Relaxed structures: MgP4

Hydrostatic pressure was applied to MgP4. The atoms and the lattice relaxed at each pressure.

MgP4 (P21/c), at 2.5 GPa, relaxed in r2SCAN (VASP):
{"group": "P2_1/c", "cell": {"a": 5.091, "b": 5.032, "c": 7.475, "beta": 99.0}, "sites": [["Mg", "2a", 0, 0, 0], ["P", "4e", 0.2512, 0.7044, 0.2538], ["P", "4e", 0.3957, 0.111, 0.5982]]}

MgP4 (P21/c), at 2.5 GPa, relaxed in PBEsol (VASP):
{"group": "P2_1/c", "cell": {"a": 5.054, "b": 4.994, "c": 7.456, "beta": 98.86}, "sites": [["Mg", "2a", 0, 0, 0], ["P", "4e", 0.2483, 0.7065, 0.2547], ["P", "4e", 0.3922, 0.1131, 0.597]]}

MgP4 (P21/c), at 5 GPa, relaxed in r2SCAN (VASP):
{"group": "P2_1/c", "cell": {"a": 5.029, "b": 4.98, "c": 7.414, "beta": 99.21}, "sites": [["Mg", "2a", 0, 0, 0], ["P", "4e", 0.2489, 0.7031, 0.254], ["P", "4e", 0.394, 0.1131, 0.597]]}

MgP4 (P21/c), at 5 GPa, relaxed in PBEsol (VASP):
{"group": "P2_1/c", "cell": {"a": 4.99, "b": 4.942, "c": 7.394, "beta": 99.09}, "sites": [["Mg", "2a", 0, 0, 0], ["P", "4e", 0.2461, 0.7055, 0.2549], ["P", "4e", 0.3901, 0.1152, 0.5957]]}

MgP4 (P21/c), at 7.5 GPa, relaxed in r2SCAN (VASP):
{"group": "P2_1/c", "cell": {"a": 4.975, "b": 4.935, "c": 7.36, "beta": 99.41}, "sites": [["Mg", "2a", 0, 0, 0], ["P", "4e", 0.2469, 0.702, 0.2541], ["P", "4e", 0.3924, 0.115, 0.5959]]}

MgP4 (P21/c), at 7.5 GPa, relaxed in PBEsol (VASP):
{"group": "P2_1/c", "cell": {"a": 4.936, "b": 4.896, "c": 7.339, "beta": 99.29}, "sites": [["Mg", "2a", 0, 0, 0], ["P", "4e", 0.2442, 0.7047, 0.2551], ["P", "4e", 0.3882, 0.1168, 0.5945]]}

MgP4 (P21/c), at 10 GPa, relaxed in r2SCAN (VASP):
{"group": "P2_1/c", "cell": {"a": 4.927, "b": 4.894, "c": 7.311, "beta": 99.6}, "sites": [["Mg", "2a", 0, 0, 0], ["P", "4e", 0.2451, 0.7011, 0.2542], ["P", "4e", 0.391, 0.1165, 0.595]]}

MgP4 (P21/c), at 10 GPa, relaxed in PBEsol (VASP):
{"group": "P2_1/c", "cell": {"a": 4.887, "b": 4.856, "c": 7.288, "beta": 99.48}, "sites": [["Mg", "2a", 0, 0, 0], ["P", "4e", 0.2426, 0.7041, 0.2553], ["P", "4e", 0.3864, 0.1182, 0.5934]]}
